Relaxed structures: Zr2Ir3Cd2

A uniaxial stress strained Zr2Ir3Cd2 along [1-100]. Positive strain is tensile. Indices refer to the conventional cell of the ordered crystal (R-3m). The atoms and the rest of the lattice relaxed, so that the only stress is the imposed one.

Zr2Ir3Cd2 (R-3m), relaxed in PBEsol:
{"group": "R-3m", "cell": {"a": 4.557, "c": 21.552}, "sites": [["Cd", "6c", 0, 0, 0.132], ["Ir", "3a", 0, 0, 0], ["Ir", "6c", 0, 0, 0.2601], ["Zr", "6c", 0, 0, 0.3838]]}

Zr2Ir3Cd2 (R-3m), relaxed in HSEsol:
{"group": "R-3m", "cell": {"a": 4.544, "c": 21.485}, "sites": [["Cd", "6c", 0, 0, 0.1319], ["Ir", "3a", 0, 0, 0], ["Ir", "6c", 0, 0, 0.2605], ["Zr", "6c", 0, 0, 0.3837]]}

Zr2Ir3Cd2 (R-3m), -2.4% uniaxial strain along [1-100], relaxed in r2SCAN:
{"group": "C2/m", "cell": {"a": 7.755, "b": 4.638, "c": 7.768, "beta": 110.19}, "sites": [["Cd", "4i", 0.1381, 0, 0.3973], ["Ir", "2a", 0, 0, 0], ["Ir", "4i", 0.2456, 0.5, 0.2205], ["Zr", "4i", 0.1149, 0.5, 0.8502]]}

Zr2Ir3Cd2 (R-3m), -2.4% uniaxial strain along [1-100], relaxed in PBEsol:
{"group": "C2/m", "cell": {"a": 7.704, "b": 4.611, "c": 7.698, "beta": 110.23}, "sites": [["Cd", "4i", 0.1384, 0, 0.3971], ["Ir", "2a", 0, 0, 0], ["Ir", "4i", 0.2459, 0.5, 0.22], ["Zr", "4i", 0.1143, 0.5, 0.8488]]}

Zr2Ir3Cd2 (R-3m), -2.4% uniaxial strain along [1-100], relaxed in HSEsol:
{"group": "C2/m", "cell": {"a": 7.683, "b": 4.592, "c": 7.678, "beta": 110.26}, "sites": [["Cd", "4i", 0.1377, 0, 0.3969], ["Ir", "2a", 0, 0, 0], ["Ir", "4i", 0.245, 0.5, 0.2189], ["Zr", "4i", 0.1146, 0.5, 0.8492]]}

Zr2Ir3Cd2 (R-3m), -1.2% uniaxial strain along [1-100], relaxed in r2SCAN:
{"group": "C2/m", "cell": {"a": 7.85, "b": 4.614, "c": 7.742, "beta": 110.15}, "sites": [["Cd", "4i", 0.135, 0, 0.3966], ["Ir", "2a", 0, 0, 0], ["Ir", "4i", 0.2429, 0.5, 0.2202], ["Zr", "4i", 0.1157, 0.5, 0.8501]]}

Zr2Ir3Cd2 (R-3m), -1.2% uniaxial strain along [1-100], relaxed in PBEsol:
{"group": "C2/m", "cell": {"a": 7.799, "b": 4.585, "c": 7.674, "beta": 110.19}, "sites": [["Cd", "4i", 0.1351, 0, 0.3964], ["Ir", "2a", 0, 0, 0], ["Ir", "4i", 0.243, 0.5, 0.2198], ["Zr", "4i", 0.1152, 0.5, 0.8487]]}

Zr2Ir3Cd2 (R-3m), -1.2% uniaxial strain along [1-100], relaxed in HSEsol:
{"group": "C2/m", "cell": {"a": 7.778, "b": 4.568, "c": 7.651, "beta": 110.2}, "sites": [["Cd", "4i", 0.1347, 0, 0.3962], ["Ir", "2a", 0, 0, 0], ["Ir", "4i", 0.2422, 0.5, 0.2187], ["Zr", "4i", 0.1154, 0.5, 0.8491]]}

Zr2Ir3Cd2 (R-3m), +1.2% uniaxial strain along [1-100], relaxed in r2SCAN:
{"group": "C2/m", "cell": {"a": 8.041, "b": 4.562, "c": 7.692, "beta": 109.97}, "sites": [["Cd", "4i", 0.1294, 0, 0.3958], ["Ir", "2a", 0, 0, 0], ["Ir", "4i", 0.237, 0.5, 0.2198], ["Zr", "4i", 0.1177, 0.5, 0.85]]}

Zr2Ir3Cd2 (R-3m), +1.2% uniaxial strain along [1-100], relaxed in PBEsol:
{"group": "C2/m", "cell": {"a": 7.988, "b": 4.53, "c": 7.628, "beta": 110.01}, "sites": [["Cd", "4i", 0.1291, 0, 0.3957], ["Ir", "2a", 0, 0, 0], ["Ir", "4i", 0.2365, 0.5, 0.2194], ["Zr", "4i", 0.1173, 0.5, 0.8485]]}

Zr2Ir3Cd2 (R-3m), +1.2% uniaxial strain along [1-100], relaxed in HSEsol:
{"group": "C2/m", "cell": {"a": 7.967, "b": 4.517, "c": 7.602, "beta": 109.99}, "sites": [["Cd", "4i", 0.1292, 0, 0.3955], ["Ir", "2a", 0, 0, 0], ["Ir", "4i", 0.2363, 0.5, 0.2182], ["Zr", "4i", 0.1174, 0.5, 0.8489]]}

Zr2Ir3Cd2 (R-3m), +2.4% uniaxial strain along [1-100], relaxed in r2SCAN:
{"group": "C2/m", "cell": {"a": 8.137, "b": 4.534, "c": 7.667, "beta": 109.83}, "sites": [["Cd", "4i", 0.1269, 0, 0.3959], ["Ir", "2a", 0, 0, 0], ["Ir", "4i", 0.2337, 0.5, 0.2196], ["Zr", "4i", 0.1188, 0.5, 0.8499]]}

Zr2Ir3Cd2 (R-3m), +2.4% uniaxial strain along [1-100], relaxed in PBEsol:
{"group": "C2/m", "cell": {"a": 8.083, "b": 4.501, "c": 7.604, "beta": 109.87}, "sites": [["Cd", "4i", 0.1264, 0, 0.3958], ["Ir", "2a", 0, 0, 0], ["Ir", "4i", 0.2329, 0.5, 0.2192], ["Zr", "4i", 0.1186, 0.5, 0.8484]]}

Zr2Ir3Cd2 (R-3m), +2.4% uniaxial strain along [1-100], relaxed in HSEsol:
{"group": "C2/m", "cell": {"a": 8.062, "b": 4.49, "c": 7.575, "beta": 109.8}, "sites": [["Cd", "4i", 0.1267, 0, 0.3955], ["Ir", "2a", 0, 0, 0], ["Ir", "4i", 0.2329, 0.5, 0.218], ["Zr", "4i", 0.1187, 0.5, 0.8488]]}

Zr2Ir3Cd2 (R-3m), +2.4% uniaxial strain along [1-100], relaxed in HSE06:
{"group": "C2/m", "cell": {"a": 8.12, "b": 4.526, "c": 7.66, "beta": 109.78}, "sites": [["Cd", "4i", 0.1271, 0, 0.3954], ["Ir", "2a", 0, 0, 0], ["Ir", "4i", 0.2331, 0.5, 0.2171], ["Zr", "4i", 0.119, 0.5, 0.8505]]}

Zr2Ir3Cd2 (R-3m), +2.4% uniaxial strain along [1-100], other dimensions held, relaxed in r2SCAN:
{"group": "C2/m", "cell": {"a": 8.136, "b": 4.587, "c": 7.74, "beta": 110.51}, "sites": [["Cd", "4i", 0.1298, 0, 0.395], ["Ir", "2a", 0, 0, 0], ["Ir", "4i", 0.2372, 0.5, 0.2188], ["Zr", "4i", 0.1176, 0.5, 0.8514]]}

Zr2Ir3Cd2 (R-3m), +2.4% uniaxial strain along [1-100], other dimensions held, relaxed in PBEsol:
{"group": "C2/m", "cell": {"a": 8.083, "b": 4.557, "c": 7.673, "beta": 110.56}, "sites": [["Cd", "4i", 0.1295, 0, 0.3948], ["Ir", "2a", 0, 0, 0], ["Ir", "4i", 0.2367, 0.5, 0.2185], ["Zr", "4i", 0.1173, 0.5, 0.8499]]}

Zr2Ir3Cd2 (R-3m), +2.4% uniaxial strain along [1-100], other dimensions held, relaxed in HSEsol:
{"group": "C2/m", "cell": {"a": 8.061, "b": 4.545, "c": 7.646, "beta": 110.58}, "sites": [["Cd", "4i", 0.1297, 0, 0.3945], ["Ir", "2a", 0, 0, 0], ["Ir", "4i", 0.2368, 0.5, 0.2173], ["Zr", "4i", 0.1172, 0.5, 0.8502]]}
